K2MnBr4 (I4/mmm)

K2MnBr4 was derived from Rb2MnBr4 (I4/mmm) by replacing Rb by K.

HSE06: hybrid DFT (our DFT code), gave the structure
r2SCAN: meta-GGA DFT (our DFT code), relaxed for itself
PBEsol+SOC: plane-wave DFT (VASP), at the HSE06 geometry

Computing times, on virtual CPUs of a shared AMD EPYC server
Method | k-points | One run
HSE06 (our DFT code) | 5×5×5 | 66 s on 6 CPUs
r2SCAN (our DFT code) | 5×5×5 | 60 s on 1 CPU
PBEsol+SOC (VASP) | 5×5×5 | not given
r2SCAN+rVV10 (our DFT code) | 5×5×5 | 30 s on 2 CPUs
TASK (GPAW) | 5×5×5 | not given
DD-RSH-CAM (VASP) | 3×3×3 | not given
PBEsol+DMFT (w2dynamics) | 6×6×6 | not given
One run is the wall time to compute the 7-atom cell from scratch, at fixed geometry with those k-points, plus any analysis of its bands, orbitals and charges, which differs between methods. One run of DD-RSH-CAM (VASP) leaves out the run for its permittivity. DMFT's k-points and times are for primitive cells, which can have fewer atoms, and one run covers its bands and all the iterations of its loop.

A machine-learned potential finds that this structure, once disturbed, distorts and gains at least 7 meV per atom. The formation energy's elemental references include the Br2 molecule and antiferromagnetic fcc Mn. Bulk K2MnBr4 was computed with parallel spins. At its relaxed geometry under PBEsol, the lower of two antiparallel starts ends about 100 meV per magnetic atom lower, so the moment, gap and stability given are not the ground state's.

data_K2MnBr4
_symmetry_space_group_name_H-M 'I4/mmm'
_symmetry_Int_Tables_number 139
_cell_length_a 5.363
_cell_length_b 5.363
_cell_length_c 16.43
_cell_angle_alpha 90
_cell_angle_beta 90
_cell_angle_gamma 90
loop_
_atom_site_label
_atom_site_fract_x
_atom_site_fract_y
_atom_site_fract_z
Mn1 0 0 0
Br1 0 0.5 0
Br2 0 0 0.1622
K1 0 0 0.3609

At 0 K, PBEsol in our DFT code finds no imaginary vibration at the zone centre, though the machine-learned potential MACE-MPA-0 finds it unstable, with imaginary vibration in a supercell of 28 atoms (down to 35i cm⁻¹).

Property | Method and value
Band gap (eV) | HSE06 gives 3.66, r2SCAN gives 2.08, PBEsol+SOC gives 0.97
Formation energy (eV/atom) | HSE06 gives −1.667, r2SCAN gives −1.756
Spin moment per atom (μB) | HSE06 gives 0.71, r2SCAN gives 0.71, PBEsol+SOC gives 0.71
Volume per atom (Å³) | HSE06 gives 33.76, r2SCAN gives 32.97

The hybrid DD-RSH-CAM in the program VASP disagrees on the band gap, giving 5.29 eV. Dynamical mean-field theory (PBEsol+DMFT in w2dynamics; U = 6.8 eV and J = 0.76 eV on Mn d; a static U of 3 eV on Br p) describes the paramagnet at 600 K. Such results depend on U and J, and a gap is typically 0.6 eV off. The paramagnet is an insulator, whose gap is set by a wide band with few states. It has a gap of about 3.9 eV and unscreened d moments of up to 4.9 μB.